RbCoSn3O8 (Cm)

The starting structure is that of KMnSn3O8 (Pc), with Mn replaced by Co, and K replaced by Rb.

Method
VASP relaxed the atoms and the lattice in PBE+U, with PBE PAW potentials (O, Co, Rb_sv, Sn_d), a 520 eV cutoff, Gaussian smearing of 0.05 eV, U = 3.32 eV on Co d and 3×7×2 k-points along the computed cell's own vectors. r2SCAN was run once at that geometry, with no U, from the same starting spins. The spins are collinear and spin–orbit coupling is left out, so no moment has an orbital part. An atom's moment is the part within a sphere round it, so the atoms' moments needn't add up to the cell's.

Computing times, on virtual CPUs of a shared server
Method | k-points | Work | Runs | Total CPU time
PBE+U (VASP) | 3×7×2 | 1 cell of 26 atoms, relaxed | 11 | 8.9 h
r2SCAN (VASP) | 3×7×2 | 1 cell of 26 atoms, fixed geometry | 1 | 1.8 h
A total includes any relaxation, mostly from another method's geometry, and further runs for band edges, spin states, other properties or references, whose cells and meshes can differ.

The PBE+U formation energy is against the pure elements, each relaxed by the same method but with no U on Co. It includes the fitted corrections of Wang et al. (2021) that the Materials Project uses: −0.687 eV for each O and −1.638 eV for each Co. In a test on known compounds, such values lay typically 0.05 eV per atom from measured enthalpies, and over 0.18 in one case of ten. It doesn't show whether the crystal is stable against other compounds.

Structure
The crystal is monoclinic, Cm (No. 8), with a = 14.744 Å, b = 3.185 Å, c = 10.413 Å, β = 134.7°. These and the sites are of the conventional cell, and the computed one has 26 atoms.

Element | Site | Position | Spin moment in PBE+U (μB) | Spin moment in r2SCAN (μB)
O | 2a | 0.2816, 0, 0.3642 | 0.00 | 0.00
O | 2a | 0.2108, 0, 0.6323 | 0.00 | 0.00
O | 2a | 0.9195, 0, 0.7147 | 0.00 | 0.00
O | 2a | 0.5936, 0, 0.2883 | 0.00 | 0.00
O | 2a | 0.9137, 0, 0.9730 | 0.00 | 0.00
O | 2a | 0.6030, 0, 0.0650 | 0.00 | 0.00
O | 2a | 0.9490, 0, 0.3433 | 0.00 | 0.00
O | 2a | 0.5398, 0, 0.6303 | 0.00 | 0.00
Co | 2a | 0.0996, 0, 0.1814 | 0.00 | 0.00
Rb | 2a | 0.2429, 0, 0.9999 | 0.00 | 0.00
Sn | 2a | 0.4091, 0, 0.8358 | 0.00 | 0.00
Sn | 2a | 0.9030, 0, 0.4997 | 0.00 | 0.00
Sn | 2a | 0.5847, 0, 0.4723 | 0.00 | 0.00

Results
Net spin moment of the 26-atom cell: PBE+U gives 0.00 μB, r2SCAN gives 0.01 μB
Formation energy: PBE+U gives −1.917 eV/atom
Volume: PBE+U gives 13.38 Å³ per atom

In PBE+U the state given has no atom with a moment of 0.1 μB or more, and a gap at the computed k-points. Its spins started with sizes of 0.6 μB on Co. The crystal was first relaxed from a start with parallel spins, and one other pattern of signs was then tried at that geometry. That ended with much the same moments as the first. An order that wasn't tried may lie lower. The same was done from high starting moments on Co, which ended 4 meV per atom higher, with up to 3.1 μB on Co. The relaxation kept the symmetry of the atoms and their starting spins. Any distortions of under 0.02 Å were then averaged out. The crystal started in the space group Pc and ended in Cm.